Relaxed structures: PbTe

In PbTe, every Pb atom was replaced by Sr, Sn or Ba. Each began in the structure of PbTe, and the atoms and the lattice relaxed within its symmetry.

PbTe (Fm-3m), relaxed in optB88-vdW (SIESTA):
{"group": "Fm-3m", "cell": {"a": 6.59}, "sites": [["Pb", "4b", 0, 0, 0.5], ["Te", "4a", 0, 0, 0]]}

SrTe (Fm-3m), relaxed in optB88-vdW (SIESTA):
{"group": "Fm-3m", "cell": {"a": 6.687}, "sites": [["Sr", "4b", 0, 0, 0.5], ["Te", "4a", 0, 0, 0]]}

SnTe (Fm-3m), relaxed in optB88-vdW (SIESTA):
{"group": "Fm-3m", "cell": {"a": 6.464}, "sites": [["Sn", "4b", 0, 0, 0.5], ["Te", "4a", 0, 0, 0]]}

BaTe (Fm-3m), relaxed in optB88-vdW (SIESTA):
{"group": "Fm-3m", "cell": {"a": 7.028}, "sites": [["Ba", "4b", 0, 0, 0.5], ["Te", "4a", 0, 0, 0]]}

BaTe (Fm-3m), held on the lattice of PbTe, relaxed in optB88-vdW (SIESTA):
{"group": "Fm-3m", "cell": {"a": 6.59}, "sites": [["Ba", "4b", 0, 0, 0.5], ["Te", "4a", 0, 0, 0]]}
